Relaxed structures: PtNi3

Biaxial strain was applied to PtNi3 in the (110) plane. Positive strain is tensile. The atoms and the rest of the lattice relaxed, so that the only stress is the imposed one.

PtNi3 (Pm-3m), spin-polarized, relaxed in HSEsol (our DFT code) (doubtful: the run may have ended in a false, metastable or unconverged electronic or spin state):
{"group": "Pm-3m", "cell": {"a": 3.636}, "sites": [["Ni", "3c", 0, 0.5, 0.5], ["Pt", "1a", 0, 0, 0]]}

PtNi3 (Pm-3m), -2% biaxial strain in the (110) plane, spin-polarized, relaxed in r2SCAN (our DFT code):
{"group": "Cmmm", "cell": {"a": 5.021, "b": 5.223, "c": 3.55}, "sites": [["Ni", "2b", 0, 0.5, 0], ["Ni", "4f", 0.25, 0.25, 0.5], ["Pt", "2a", 0, 0, 0]]}

PtNi3 (Pm-3m), -2% biaxial strain in the (110) plane, spin-polarized, relaxed in PBEsol (our DFT code):
{"group": "Cmmm", "cell": {"a": 4.99, "b": 5.183, "c": 3.529}, "sites": [["Ni", "2b", 0, 0.5, 0], ["Ni", "4f", 0.25, 0.25, 0.5], ["Pt", "2a", 0, 0, 0]]}

PtNi3 (Pm-3m), -2% biaxial strain in the (110) plane, spin-polarized, relaxed in LDA (VASP) (doubtful):
{"group": "Cmmm", "cell": {"a": 4.943, "b": 5.14, "c": 3.495}, "sites": [["Ni", "2b", 0, 0.5, 0], ["Ni", "4f", 0.25, 0.25, 0.5], ["Pt", "2a", 0, 0, 0]]}

PtNi3 (Pm-3m), -2% biaxial strain in the (110) plane, spin-polarized, relaxed in HSE06 (our DFT code) (doubtful: the cells may be in different spin or electronic states, so their differences needn't come from the stated change):
{"group": "Cmmm", "cell": {"a": 5.128, "b": 5.249, "c": 3.626}, "sites": [["Ni", "2b", 0, 0.5, 0], ["Ni", "4f", 0.25, 0.25, 0.5], ["Pt", "2a", 0, 0, 0]]}

PtNi3 (Pm-3m), -1% biaxial strain in the (110) plane, spin-polarized, relaxed in r2SCAN (our DFT code):
{"group": "Cmmm", "cell": {"a": 5.072, "b": 5.172, "c": 3.586}, "sites": [["Ni", "2b", 0, 0.5, 0], ["Ni", "4f", 0.25, 0.25, 0.5], ["Pt", "2a", 0, 0, 0]]}

PtNi3 (Pm-3m), -1% biaxial strain in the (110) plane, spin-polarized, relaxed in PBEsol (our DFT code):
{"group": "Cmmm", "cell": {"a": 5.041, "b": 5.134, "c": 3.565}, "sites": [["Ni", "2b", 0, 0.5, 0], ["Ni", "4f", 0.25, 0.25, 0.5], ["Pt", "2a", 0, 0, 0]]}

PtNi3 (Pm-3m), -1% biaxial strain in the (110) plane, spin-polarized, relaxed in LDA (VASP) (doubtful):
{"group": "Cmmm", "cell": {"a": 4.994, "b": 5.088, "c": 3.531}, "sites": [["Ni", "2b", 0, 0.5, 0], ["Ni", "4f", 0.25, 0.25, 0.5], ["Pt", "2a", 0, 0, 0]]}

PtNi3 (Pm-3m), +1% biaxial strain in the (110) plane, spin-polarized, relaxed in r2SCAN (our DFT code):
{"group": "Cmmm", "cell": {"a": 5.082, "b": 5.175, "c": 3.659}, "sites": [["Ni", "2b", 0, 0.5, 0], ["Ni", "4f", 0.25, 0.25, 0.5], ["Pt", "2a", 0, 0, 0]]}

PtNi3 (Pm-3m), +1% biaxial strain in the (110) plane, spin-polarized, relaxed in PBEsol (our DFT code):
{"group": "Cmmm", "cell": {"a": 5.056, "b": 5.143, "c": 3.637}, "sites": [["Ni", "2b", 0, 0.5, 0], ["Ni", "4f", 0.25, 0.25, 0.5], ["Pt", "2a", 0, 0, 0]]}

PtNi3 (Pm-3m), +1% biaxial strain in the (110) plane, spin-polarized, relaxed in LDA (VASP):
{"group": "Cmmm", "cell": {"a": 5.006, "b": 5.095, "c": 3.602}, "sites": [["Ni", "2b", 0, 0.5, 0], ["Ni", "4f", 0.25, 0.25, 0.5], ["Pt", "2a", 0, 0, 0]]}

PtNi3 (Pm-3m), +2% biaxial strain in the (110) plane, spin-polarized, relaxed in r2SCAN (our DFT code):
{"group": "Cmmm", "cell": {"a": 5.05, "b": 5.226, "c": 3.695}, "sites": [["Ni", "2b", 0, 0.5, 0], ["Ni", "4f", 0.25, 0.25, 0.5], ["Pt", "2a", 0, 0, 0]]}

PtNi3 (Pm-3m), +2% biaxial strain in the (110) plane, spin-polarized, relaxed in PBEsol (our DFT code):
{"group": "Cmmm", "cell": {"a": 5.024, "b": 5.194, "c": 3.673}, "sites": [["Ni", "2b", 0, 0.5, 0], ["Ni", "4f", 0.25, 0.25, 0.5], ["Pt", "2a", 0, 0, 0]]}

PtNi3 (Pm-3m), +2% biaxial strain in the (110) plane, spin-polarized, relaxed in LDA (VASP):
{"group": "Cmmm", "cell": {"a": 4.972, "b": 5.145, "c": 3.638}, "sites": [["Ni", "2b", 0, 0.5, 0], ["Ni", "4f", 0.25, 0.25, 0.5], ["Pt", "2a", 0, 0, 0]]}

PtNi3 (Pm-3m), +2% biaxial strain in the (110) plane, spin-polarized, relaxed in HSE06 (our DFT code) (doubtful: the cells may be in different spin or electronic states, so their differences needn't come from the stated change):
{"group": "Cmmm", "cell": {"a": 5.076, "b": 5.338, "c": 3.774}, "sites": [["Ni", "2b", 0, 0.5, 0], ["Ni", "4f", 0.25, 0.25, 0.5], ["Pt", "2a", 0, 0, 0]]}

PtNi3 (Pm-3m), +2% biaxial strain in the (110) plane, spin-polarized, relaxed in HSEsol (our DFT code) (doubtful: the cells may be in different spin or electronic states, so their differences needn't come from the stated change):
{"group": "Cmmm", "cell": {"a": 5.032, "b": 5.245, "c": 3.709}, "sites": [["Ni", "2b", 0, 0.5, 0], ["Ni", "4f", 0.25, 0.25, 0.5], ["Pt", "2a", 0, 0, 0]]}

PtNi3 (Pm-3m), +2% biaxial strain in the (110) plane, other dimensions held, spin-polarized, relaxed in r2SCAN (our DFT code):
{"group": "Cmmm", "cell": {"a": 5.123, "b": 5.226, "c": 3.695}, "sites": [["Ni", "2b", 0, 0.5, 0], ["Ni", "4f", 0.25, 0.25, 0.5], ["Pt", "2a", 0, 0, 0]]}

PtNi3 (Pm-3m), +2% biaxial strain in the (110) plane, other dimensions held, spin-polarized, relaxed in PBEsol (our DFT code):
{"group": "Cmmm", "cell": {"a": 5.092, "b": 5.194, "c": 3.673}, "sites": [["Ni", "2b", 0, 0.5, 0], ["Ni", "4f", 0.25, 0.25, 0.5], ["Pt", "2a", 0, 0, 0]]}

PtNi3 (Pm-3m), +2% biaxial strain in the (110) plane, other dimensions held, spin-polarized, relaxed in LDA (VASP):
{"group": "Cmmm", "cell": {"a": 5.044, "b": 5.145, "c": 3.638}, "sites": [["Ni", "2b", 0, 0.5, 0], ["Ni", "4f", 0.25, 0.25, 0.5], ["Pt", "2a", 0, 0, 0]]}

PtNi3 (Pm-3m), +2% biaxial strain in the (110) plane, other dimensions held, spin-polarized, relaxed in HSE06 (our DFT code) (doubtful: the cells may be in different spin or electronic states, so their differences needn't come from the stated change):
{"group": "Cmmm", "cell": {"a": 5.233, "b": 5.338, "c": 3.774}, "sites": [["Ni", "2b", 0, 0.5, 0], ["Ni", "4f", 0.25, 0.25, 0.5], ["Pt", "2a", 0, 0, 0]]}
